Monoclinic NaCd2InSeS3 from first principles

This crystal was modelled from NaCd2InS4 (I-42m) by replacing 25% of the S by Se in an ordered pattern.

Method
r2SCAN: meta-GGA DFT (our DFT code), gave the structure
HSE06: hybrid DFT (VASP), relaxed for itself
PBEsol: plane-wave DFT (our DFT code), relaxed for itself

Computing times, on virtual CPUs of a shared AMD EPYC server
Method | k-points | One run
r2SCAN (our DFT code) | 6×6×6 | 2.4 min on 1 CPU
PBEsol (our DFT code) | 6×6×6 | 91 s on 1 CPU
HSE06 (VASP) | 3×3×3 | not given
One run is the wall time to compute the 8-atom cell from scratch, at fixed geometry with those k-points, plus any analysis of its bands, orbitals and charges, which differs between methods. Semilocal runs correct the energies, forces and stresses of HSE06 (VASP) for a coarse k-mesh, and a single run's time leaves them out.

The formation energy's elemental references include the S8 molecule. The HSE06 k-mesh is coarse, which can put its gap about 0.05 eV off.

Structure
The crystal is monoclinic (Cm). Its primitive cell in POSCAR format:
NaCd2InSeS3
1.0
-3.0758 3.0758 5.732
3.0273 -3.0273 5.6807
3.1076 3.0591 -5.7063
Na Se S Cd In
1 1 3 2 1
Direct
0.996 0.0226 0
0.1336 0.6134 0
0.3993 0.3913 0.5376
0.6062 0.134 0
0.8617 0.8537 0.4624
0.2548 0.7507 0.5119
0.7429 0.2388 0.4881
0.5056 0.4954 0

Na has 3 S at 2.70 and 1 Se at 2.81 Å; Cd has 3 S at 2.55 to 2.57 and 1 Se at 2.66 Å; In has 3 S at 2.47 to 2.48 and 1 Se at 2.58 Å.

Properties
Band gap (eV): r2SCAN gives 1.80, HSE06 gives 2.35, PBEsol gives 1.28
Formation energy (eV/atom): r2SCAN gives −0.925, HSE06 gives −0.848, PBEsol gives −0.723
Volume per atom (Å³): r2SCAN gives 26.84, HSE06 gives 26.97, PBEsol gives 26.33
Mean static permittivity: r2SCAN gives 8.3
Bulk modulus (GPa): PBEsol gives 46
Harmonic-mean electron mass (m_e): r2SCAN gives 0.195, PBEsol gives 0.160

In r2SCAN the gap is direct; the valence edge is mainly S p and Se p.

Stability
At 0 K, r2SCAN finds no imaginary vibration at the zone centre.